Relaxed structures: CuInSn

Films of CuInSn with (100) faces were cut to different thicknesses. Each has the bulk's composition, and bare surfaces. Indices refer to the conventional cell of the ordered crystal (P4/nmm). On the cubic axes of the simpler crystal in which In and Sn aren't told apart, (100) is of the type {110}. The in-plane lattice was held at the bulk's, and all atoms relaxed.

CuInSn (P4/nmm), relaxed in PBEsol (GPAW):
{"group": "P4/nmm", "origin": 2, "cell": {"a": 4.456, "c": 6.343}, "sites": [["Cu", "2c", 0.25, 0.25, 0.7484], ["In", "2a", 0.25, 0.75, 0], ["Sn", "2b", 0.25, 0.75, 0.5]]}

CuInSn (P4/nmm), relaxed in N12 (VASP):
{"group": "P4/nmm", "origin": 2, "cell": {"a": 4.477, "c": 6.375}, "sites": [["Cu", "2c", 0.25, 0.25, 0.7475], ["In", "2a", 0.25, 0.75, 0], ["Sn", "2b", 0.25, 0.75, 0.5]]}

The (100) surface of CuInSn (P4/nmm), 4.5 Å film, relaxed in r2SCAN (VASP):
6
Lattice="4.4875 0 0 0 6.3938 0 0 0 15.2387" pbc="T T F"
Sn 0 3.248 6.464
In 0 0.095 6.576
Cu 2.244 1.652 6.624
Cu 0 4.742 8.615
In 2.244 6.299 8.663
Sn 2.244 3.146 8.774

The (100) surface of CuInSn (P4/nmm), 4.5 Å film, relaxed in PBEsol (GPAW):
6
Lattice="4.456 0 0 0 6.343 0 0 0 15.2387" pbc="T T F"
Sn 0 3.222 6.461
In 0 0.093 6.583
Cu 2.228 1.65 6.617
Cu 0 4.693 8.622
In 2.228 6.25 8.655
Sn 2.228 3.121 8.777

The (100) surface of CuInSn (P4/nmm), 4.5 Å film, relaxed in N12 (VASP):
6
Lattice="4.4768 0 0 0 6.3751 0 0 0 15.2387" pbc="T T F"
Sn 0 3.254 6.482
In 0 0.086 6.582
Cu 2.238 1.653 6.568
Cu 0 4.722 8.671
In 2.238 6.289 8.657
Sn 2.238 3.121 8.756

The (100) surface of CuInSn (P4/nmm), 6.7 Å film, relaxed in r2SCAN (VASP):
9
Lattice="4.4875 0 0 0 6.3938 0 0 0 17.4773" pbc="T T F"
Sn 0 3.191 6.296
In 0 0.05 6.589
Cu 2.244 1.653 6.644
Sn 2.244 3.232 8.739
Cu 0 4.673 8.739
In 2.244 6.298 8.739
Cu 2.244 1.653 10.833
In 0 0.05 10.888
Sn 0 3.191 11.181

The (100) surface of CuInSn (P4/nmm), 6.7 Å film, relaxed in PBEsol (GPAW):
9
Lattice="4.456 0 0 0 6.343 0 0 0 17.4773" pbc="T T F"
Sn 0 3.171 6.319
In 0 0.046 6.606
Cu 2.228 1.64 6.64
Sn 2.228 3.196 8.739
Cu 0 4.635 8.739
In 2.228 6.258 8.739
Cu 2.228 1.64 10.837
In 0 0.046 10.871
Sn 0 3.171 11.158

The (100) surface of CuInSn (P4/nmm), 6.7 Å film, relaxed in N12 (VASP):
9
Lattice="4.4768 0 0 0 6.3751 0 0 0 17.4773" pbc="T T F"
Sn 0 3.192 6.323
In 0 0.048 6.604
Cu 2.238 1.654 6.589
Sn 2.238 3.187 8.739
Cu 0 4.646 8.739
In 2.238 6.299 8.739
In 0 0.048 10.873
Cu 2.238 1.654 10.888
Sn 0 3.192 11.155

The (100) surface of CuInSn (P4/nmm), 9.0 Å film, relaxed in r2SCAN (VASP):
12
Lattice="4.4875 0 0 0 6.3938 0 0 0 19.716" pbc="T T F"
Sn 0 3.215 6.427
In 0 6.354 6.514
Cu 2.244 1.554 6.647
Sn 2.244 3.217 8.632
Cu 0 4.72 8.847
In 2.244 6.321 8.766
In 0 0.072 10.95
Cu 2.244 1.674 10.869
Sn 0 3.177 11.084
Cu 0 4.84 13.069
In 2.244 0.04 13.202
Sn 2.244 3.179 13.289

The (100) surface of CuInSn (P4/nmm), 9.0 Å film, relaxed in PBEsol (GPAW):
12
Lattice="4.456 0 0 0 6.343 0 0 0 19.716" pbc="T T F"
Sn 0 3.182 6.448
In 0 6.306 6.548
Cu 2.228 1.546 6.652
Sn 2.228 3.184 8.655
Cu 0 4.688 8.841
In 2.228 6.276 8.775
In 0 0.067 10.941
Cu 2.228 1.655 10.875
Sn 0 3.159 11.061
Cu 0 4.797 13.064
In 2.228 0.037 13.168
Sn 2.228 3.162 13.268

The (100) surface of CuInSn (P4/nmm), 9.0 Å film, relaxed in N12 (VASP):
12
Lattice="4.4768 0 0 0 6.3751 0 0 0 19.716" pbc="T T F"
Sn 0 3.195 6.449
In 0 6.331 6.537
Cu 2.238 1.552 6.597
Sn 2.238 3.186 8.639
Cu 0 4.699 8.836
In 2.238 6.312 8.769
In 0 0.063 10.946
Cu 2.238 1.677 10.88
Sn 0 3.189 11.077
Cu 0 4.823 13.119
In 2.238 0.044 13.179
Sn 2.238 3.181 13.267

The (100) surface of CuInSn (P4/nmm), 11.2 Å film, relaxed in r2SCAN (VASP):
15
Lattice="4.4875 0 0 0 6.3938 0 0 0 21.9546" pbc="T T F"
Sn 0 3.213 6.326
In 0 0.001 6.491
Cu 2.244 1.63 6.637
Sn 2.244 3.218 8.7
Cu 0 4.751 8.781
In 2.244 6.356 8.763
In 0 0.024 10.977
Cu 2.244 1.639 10.977
Sn 0 3.174 10.977
Cu 0 4.751 13.174
In 2.244 6.356 13.192
Sn 2.244 3.218 13.254
Cu 2.244 1.63 15.318
In 0 0.001 15.464
Sn 0 3.213 15.629

The (100) surface of CuInSn (P4/nmm), 11.2 Å film, relaxed in PBEsol (GPAW):
15
Lattice="4.456 0 0 0 6.343 0 0 0 21.9546" pbc="T T F"
Sn 0 3.189 6.361
In 0 0.004 6.529
Cu 2.228 1.613 6.645
Sn 2.228 3.186 8.716
Cu 0 4.714 8.788
In 2.228 6.309 8.78
In 0 0.022 10.977
Cu 2.228 1.625 10.977
Sn 0 3.154 10.977
Sn 2.228 3.186 13.239
Cu 0 4.714 13.167
In 2.228 6.309 13.174
Cu 2.228 1.613 15.31
In 0 0.004 15.426
Sn 0 3.189 15.594

The (100) surface of CuInSn (P4/nmm), 11.2 Å film, relaxed in N12 (VASP):
15
Lattice="4.4768 0 0 0 6.3751 0 0 0 21.9546" pbc="T T F"
Sn 0 3.212 6.362
In 0 0.008 6.513
Cu 2.238 1.629 6.591
Sn 2.238 3.189 8.707
Cu 0 4.73 8.773
In 2.238 6.342 8.769
In 0 0.018 10.977
Cu 2.238 1.636 10.977
Sn 0 3.175 10.977
Sn 2.238 3.189 13.248
Cu 0 4.73 13.182
In 2.238 6.342 13.186
In 0 0.008 15.441
Cu 2.238 1.629 15.364
Sn 0 3.212 15.593
